Relaxed structures: Sr2SbSnAs

In Sr2SbSnAs, every As atom was replaced by P or Bi. Each began in the structure of Sr2SbSnAs, and the atoms and the lattice relaxed within its symmetry.

Sr2SbSnAs (P21/m), relaxed in PBEsol:
{"group": "P2_1/m", "cell": {"a": 6.975, "b": 4.472, "c": 11.094, "beta": 106.01}, "sites": [["As", "2e", 0.0197, 0.25, 0.183], ["Sb", "2e", 0.3474, 0.25, 0.6109], ["Sn", "2e", 0.3459, 0.75, 0.7754], ["Sr", "2e", 0.1519, 0.75, 0.3774], ["Sr", "2e", 0.2234, 0.25, 0.9791]]}

Sr2SbSnP (P21/m), relaxed in PBEsol:
{"group": "P2_1/m", "cell": {"a": 6.984, "b": 4.414, "c": 10.907, "beta": 105.74}, "sites": [["P", "2e", 0.0057, 0.25, 0.1781], ["Sb", "2e", 0.3504, 0.25, 0.6082], ["Sn", "2e", 0.3415, 0.75, 0.7761], ["Sr", "2e", 0.1436, 0.75, 0.3695], ["Sr", "2e", 0.2237, 0.25, 0.9859]]}

Sr2SbSnBi (P21/m), relaxed in PBEsol:
{"group": "P2_1/m", "cell": {"a": 6.898, "b": 4.799, "c": 11.338, "beta": 106.82}, "sites": [["Bi", "2e", 0.1195, 0.25, 0.2037], ["Sb", "2e", 0.2963, 0.25, 0.6286], ["Sn", "2e", 0.433, 0.75, 0.7777], ["Sr", "2e", 0.2242, 0.75, 0.4121], ["Sr", "2e", 0.2657, 0.75, 0.0472]]}

Sr2SbSnP (P21/m), held on the lattice of Sr2SbSnAs, relaxed in r2SCAN:
{"group": "P2_1/m", "cell": {"a": 7.126, "b": 4.513, "c": 11.289, "beta": 107.27}, "sites": [["P", "2e", 0.009, 0.25, 0.1782], ["Sb", "2e", 0.3347, 0.25, 0.6177], ["Sn", "2e", 0.3333, 0.75, 0.7805], ["Sr", "2e", 0.1571, 0.75, 0.3703], ["Sr", "2e", 0.2191, 0.25, 0.9863]]}

Sr2SbSnP (P21/m), held on the lattice of Sr2SbSnAs, relaxed in PBEsol:
{"group": "P2_1/m", "cell": {"a": 6.975, "b": 4.472, "c": 11.094, "beta": 106.01}, "sites": [["P", "2e", 0.0085, 0.25, 0.178], ["Sb", "2e", 0.3436, 0.25, 0.6108], ["Sn", "2e", 0.3401, 0.75, 0.7766], ["Sr", "2e", 0.148, 0.75, 0.3685], ["Sr", "2e", 0.2209, 0.25, 0.9836]]}
